Relaxed structures: Ta2AsP

In Ta2AsP, one P atom in 9 was replaced by Si, Ge or Se. All runs used one cell of 36 atoms, in which the atoms and the lattice relaxed.

Si substituting for P in Ta2AsP (Imm2), 1 in 9, relaxed in PBE:
{"group": "Imm2", "cell": {"a": 10.181, "b": 10.254, "c": 11.575}, "sites": [["As", "2b", 0, 0.5, 0.083], ["As", "4c", 0.1666, 0, 0.5845], ["As", "4d", 0, 0.166, 0.0819], ["As", "8e", 0.1659, 0.3333, 0.5828], ["P", "4c", 0.1665, 0.5, 0.3324], ["P", "4d", 0, 0.3323, 0.8324], ["P", "8e", 0.1661, 0.1657, 0.3327], ["Si", "2a", 0, 0, 0.8313], ["Ta", "2a", 0, 0, 0.2542], ["Ta", "2b", 0, 0.5, 0.4945], ["Ta", "4c", 0.1661, 0.5, 0.7548], ["Ta", "4c", 0.1685, 0, 0.996], ["Ta", "4d", 0, 0.166, 0.4952], ["Ta", "4d", 0, 0.3331, 0.2548], ["Ta", "8e", 0.1668, 0.3334, 0.995], ["Ta", "8e", 0.1692, 0.1687, 0.7545]]}

Ge substituting for P in Ta2AsP (Imm2), 1 in 9, relaxed in PBE:
{"group": "Imm2", "cell": {"a": 10.195, "b": 10.26, "c": 11.585}, "sites": [["As", "2b", 0, 0.5, 0.0829], ["As", "4c", 0.1672, 0, 0.5847], ["As", "4d", 0, 0.1656, 0.0819], ["As", "8e", 0.1656, 0.3331, 0.5826], ["Ge", "2a", 0, 0, 0.8308], ["P", "4c", 0.1663, 0.5, 0.3324], ["P", "4d", 0, 0.332, 0.8321], ["P", "8e", 0.1658, 0.1652, 0.3329], ["Ta", "2a", 0, 0, 0.2543], ["Ta", "2b", 0, 0.5, 0.4945], ["Ta", "4c", 0.1661, 0.5, 0.7548], ["Ta", "4c", 0.1703, 0, 0.9973], ["Ta", "4d", 0, 0.1655, 0.4954], ["Ta", "4d", 0, 0.3329, 0.2548], ["Ta", "8e", 0.1666, 0.3333, 0.9949], ["Ta", "8e", 0.1713, 0.1701, 0.7541]]}

Se substituting for P in Ta2AsP (Imm2), 1 in 9, relaxed in PBE:
{"group": "Imm2", "cell": {"a": 10.156, "b": 10.279, "c": 11.603}, "sites": [["As", "2b", 0, 0.5, 0.0828], ["As", "4c", 0.1683, 0, 0.5831], ["As", "4d", 0, 0.1658, 0.0837], ["As", "8e", 0.166, 0.3332, 0.5825], ["P", "4c", 0.1664, 0.5, 0.3326], ["P", "4d", 0, 0.333, 0.8315], ["P", "8e", 0.1661, 0.1655, 0.3331], ["Se", "2a", 0, 0, 0.8311], ["Ta", "2a", 0, 0, 0.2555], ["Ta", "2b", 0, 0.5, 0.4948], ["Ta", "4c", 0.1667, 0.5, 0.7548], ["Ta", "4c", 0.1698, 0, 0.9978], ["Ta", "4d", 0, 0.1658, 0.4956], ["Ta", "4d", 0, 0.3331, 0.2551], ["Ta", "8e", 0.1661, 0.3329, 0.9947], ["Ta", "8e", 0.1716, 0.1701, 0.7534]]}
